TiTa5Ru6 (P2/m)

The starting structure is that of TaRu (Pm-3m), with 1/6 of the Ta replaced by Ti in one ordered arrangement.

How was it computed?
VASP relaxed the cell in r2SCAN, with PBE PAW potentials (Ti_sv, Ru_pv, Ta_pv), a 450 eV cutoff, Gaussian smearing of 0.1 eV. A copy was also relaxed with PBE (VASP) and the machine-learned potential MACE-MPA-0.

Computing times, on virtual CPUs of a shared server
Method | k-points | One run
r2SCAN (VASP) | 6×8×4 | not given
r2SCAN (GPAW) | 6×8×4 | 7.6 min on 8 CPUs
PBE (VASP) | 6×8×4 | not given
SCAN (VASP) | 6×8×4 | not given
MACE-MPA-0 | n/a | under 1 s on 1 CPU
One run is the wall time to compute the 12-atom cell from scratch, at fixed geometry with those k-points, plus any analysis of its bands, orbitals and charges, which differs between methods.

A machine-learned potential finds that this structure, once disturbed, distorts and gains at least 8 meV per atom. The density of states is a broadened average over interpolated bands, and can be 20% or more from the value at the Fermi level itself. The k-mesh alone can make changes of about 3% in the density of states, so its trend here is hardly resolved.

Where are the atoms?
The crystal is monoclinic (P2/m). Its primitive cell in fractional coordinates:
a, b, c = 5.409, 4.364, 7.951 Å; α, β, γ = 90°, 84.09°, 90°
Ti 0.5 0.5 0.5
Ru 0.6446 0 0.6536
Ru 0.3554 0 0.3464
Ru 0.7021 0.5 0.1912
Ru 0 0 0
Ru 0.2979 0.5 0.8088
Ru 0 0.5 0.5
Ta 0.2177 0.5 0.1529
Ta 0.5 0 0
Ta 0.7823 0.5 0.8471
Ta 0.1386 0 0.6707
Ta 0.8614 0 0.3293

What is known of its stability?
At 0 K, MACE-MPA-0 finds it unstable, with imaginary vibration at the zone centre (down to 72i cm⁻¹).

What does the calculation predict?
Property | Method and value
Formation energy (eV/atom) | r2SCAN gives −0.475, PBE gives −0.416, MACE-MPA-0 gives −0.427
Volume per atom (Å³) | r2SCAN gives 15.56, PBE gives 15.76, MACE-MPA-0 gives 15.81
Bulk modulus (GPa) | MACE-MPA-0 gives 242
Density of states within 0.4 eV of E_F (states/eV per atom) | r2SCAN gives 0.56, PBE gives 0.62

It has no band gap in r2SCAN, and the states at the Fermi level are mainly Ru d and Ta d.